Relaxed structures: HfNiSi3

Films of HfNiSi3 were cut with (010) or (100) faces. Each has the bulk's composition, and bare surfaces. Indices refer to the conventional cell of the ordered crystal (Cmmm). The in-plane lattice was held at the bulk's, and all atoms relaxed.

The (010) surface of HfNiSi3 (Cmmm), 10.1 Å film, relaxed in r2SCAN:
10
Lattice="3.7627 0 0 0 3.8807 0 0 0 20.7424" pbc="T T F"
Si 1.881 0 6.34
Si 0 1.94 6.301
Ni 1.881 1.94 7.595
Hf 0 0 8.827
Si 1.881 1.94 9.738
Si 1.881 0 11.005
Hf 0 1.94 11.915
Ni 1.881 0 13.148
Si 0 0 14.441
Si 1.881 1.94 14.402

The (010) surface of HfNiSi3 (Cmmm), 10.1 Å film, relaxed in PBEsol:
10
Lattice="3.7415 0 0 0 3.8666 0 0 0 20.7424" pbc="T T F"
Si 1.871 0 6.344
Si 0 1.933 6.294
Ni 1.871 1.933 7.6
Hf 0 0 8.825
Si 1.871 1.933 9.739
Si 1.871 0 11.003
Hf 0 1.933 11.917
Ni 1.871 0 13.142
Si 0 0 14.448
Si 1.871 1.933 14.399

The (010) surface of HfNiSi3 (Cmmm), 10.1 Å film, relaxed in r2SCAN+rVV10:
10
Lattice="3.7519 0 0 0 3.8711 0 0 0 20.7424" pbc="T T F"
Si 1.876 0 6.343
Si 0 1.936 6.299
Ni 1.876 1.936 7.599
Hf 0 0 8.827
Si 1.876 1.936 9.738
Si 1.876 0 11.004
Hf 0 1.936 11.916
Ni 1.876 0 13.143
Si 0 0 14.443
Si 1.876 1.936 14.399

The (100) surface of HfNiSi3 (Cmmm), 7.7 Å film, relaxed in r2SCAN:
40
Lattice="20.1257 0 0 0 3.7627 0 0 0 18.802" pbc="T T F"
Si 4.697 1.881 6.35
Si 15.429 1.881 6.35
Si 1.226 0 6.404
Si 18.899 0 6.404
Ni 2.461 1.881 6.395
Ni 17.665 1.881 6.395
Si 8.837 1.881 6.611
Si 11.288 1.881 6.611
Hf 6.738 0 6.828
Hf 13.388 0 6.828
Si 1.172 1.881 8.159
Si 18.954 1.881 8.159
Hf 3.55 0 8.293
Hf 16.575 0 8.293
Si 8.915 0 8.478
Si 11.211 0 8.478
Si 5.673 1.881 8.468
Si 14.453 1.881 8.468
Ni 7.816 1.881 8.719
Ni 12.31 1.881 8.719
Ni 2.247 1.881 10.083
Ni 17.879 1.881 10.083
Si 1.148 0 10.324
Si 18.978 0 10.324
Si 4.39 1.881 10.334
Si 15.736 1.881 10.334
Hf 6.513 0 10.509
Hf 13.613 0 10.509
Si 8.891 1.881 10.643
Si 11.235 1.881 10.643
Hf 3.325 0 11.974
Hf 16.801 0 11.974
Si 1.226 1.881 12.191
Si 18.9 1.881 12.191
Si 8.836 0 12.398
Si 11.289 0 12.398
Ni 7.602 1.881 12.407
Ni 12.524 1.881 12.407
Si 5.366 1.881 12.452
Si 14.76 1.881 12.452

The (100) surface of HfNiSi3 (Cmmm), 7.7 Å film, relaxed in PBEsol:
40
Lattice="20.1249 0 0 0 3.7415 0 0 0 18.802" pbc="T T F"
Si 4.703 1.871 6.333
Si 15.422 1.871 6.333
Si 1.229 0 6.415
Si 18.896 0 6.415
Ni 2.467 1.871 6.407
Ni 17.658 1.871 6.407
Si 8.834 1.871 6.618
Si 11.29 1.871 6.618
Hf 6.737 0 6.839
Hf 13.388 0 6.839
Si 1.173 1.871 8.178
Si 18.952 1.871 8.178
Hf 3.554 0 8.312
Hf 16.571 0 8.312
Si 8.915 0 8.496
Si 11.21 0 8.496
Si 5.659 1.871 8.46
Si 14.466 1.871 8.46
Ni 7.802 1.871 8.714
Ni 12.323 1.871 8.714
Ni 2.26 1.871 10.088
Ni 17.865 1.871 10.088
Si 1.148 0 10.306
Si 18.977 0 10.306
Si 4.403 1.871 10.342
Si 15.722 1.871 10.342
Hf 6.508 0 10.49
Hf 13.617 0 10.49
Si 8.889 1.871 10.624
Si 11.236 1.871 10.624
Hf 3.326 0 11.963
Hf 16.799 0 11.963
Si 1.228 1.871 12.184
Si 18.897 1.871 12.184
Si 8.834 0 12.387
Si 11.291 0 12.387
Ni 7.595 1.871 12.395
Ni 12.53 1.871 12.395
Si 5.36 1.871 12.469
Si 14.765 1.871 12.469

The (100) surface of HfNiSi3 (Cmmm), 7.7 Å film, relaxed in r2SCAN+rVV10:
40
Lattice="20.1072 0 0 0 3.7519 0 0 0 18.802" pbc="T T F"
Si 4.693 1.876 6.347
Si 15.414 1.876 6.347
Si 1.225 0 6.405
Si 18.882 0 6.405
Ni 2.46 1.876 6.4
Ni 17.647 1.876 6.4
Si 8.829 1.876 6.613
Si 11.278 1.876 6.613
Hf 6.732 0 6.831
Hf 13.375 0 6.831
Si 1.171 1.876 8.164
Si 18.936 1.876 8.164
Hf 3.547 0 8.301
Hf 16.561 0 8.301
Si 8.907 0 8.484
Si 11.2 0 8.484
Si 5.664 1.876 8.467
Si 14.443 1.876 8.467
Ni 7.805 1.876 8.718
Ni 12.303 1.876 8.718
Ni 2.249 1.876 10.084
Ni 17.858 1.876 10.084
Si 1.146 0 10.318
Si 18.961 0 10.318
Si 4.39 1.876 10.335
Si 15.718 1.876 10.335
Hf 6.507 0 10.501
Hf 13.6 0 10.501
Si 8.882 1.876 10.638
Si 11.225 1.876 10.638
Hf 3.321 0 11.971
Hf 16.786 0 11.971
Si 1.224 1.876 12.189
Si 18.883 1.876 12.189
Si 8.829 0 12.397
Si 11.279 0 12.397
Ni 7.593 1.876 12.402
Ni 12.514 1.876 12.402
Si 5.36 1.876 12.455
Si 14.747 1.876 12.455
